Relaxed structures: ScHfMn4

In ScHfMn4, one Mn atom in 16 was replaced by V, Fe or Re. All runs used one cell of 24 atoms, in which the atoms and the lattice relaxed.

V substituting for Mn in ScHfMn4 (F-43m), 1 in 16, spin-polarized, relaxed in PBEsol:
{"group": "R3m", "cell": {"a": 9.771, "c": 11.824}, "sites": [["Hf", "3a", 0, 0, 0.2491], ["Hf", "9b", 0.1682, 0.3364, 0.5834], ["Mn", "9b", 0.0843, 0.1685, 0.7931], ["Mn", "9b", 0.1668, 0.3336, 0.9584], ["Mn", "9b", 0.1684, 0.0842, 0.4571], ["Mn", "18c", 0.0832, 0.4165, 0.7917], ["Sc", "3a", 0, 0, 0.001], ["Sc", "9b", 0.0024, 0.5012, 0.9997], ["V", "3a", 0, 0, 0.6249]]}

Fe substituting for Mn in ScHfMn4 (F-43m), 1 in 16, spin-polarized, relaxed in PBEsol:
{"group": "R3m", "cell": {"a": 9.655, "c": 12.005}, "sites": [["Fe", "3a", 0, 0, 0.6253], ["Hf", "3a", 0, 0, 0.2495], ["Hf", "9b", 0.0005, 0.5003, 0.2494], ["Mn", "9b", 0.0001, 0.5, 0.6253], ["Mn", "9b", 0.0832, 0.1664, 0.7919], ["Mn", "9b", 0.1659, 0.0829, 0.458], ["Mn", "18c", 0.0836, 0.4168, 0.7917], ["Sc", "3a", 0, 0, 0.0002], ["Sc", "9b", 0.1669, 0.3339, 0.3337]]}

Re substituting for Mn in ScHfMn4 (F-43m), 1 in 16, spin-polarized, relaxed in PBEsol:
{"group": "R3m", "cell": {"a": 9.811, "c": 11.828}, "sites": [["Hf", "3a", 0, 0, 0.2495], ["Hf", "9b", 0.168, 0.336, 0.5838], ["Mn", "9b", 0, 0.5, 0.6247], ["Mn", "9b", 0.0854, 0.1708, 0.7952], ["Mn", "9b", 0.1712, 0.0856, 0.455], ["Mn", "18c", 0, 0.2496, 0.125], ["Re", "3a", 0, 0, 0.6248], ["Sc", "3a", 0, 0, 0.0008], ["Sc", "9b", 0.0025, 0.5013, 0.9997]]}
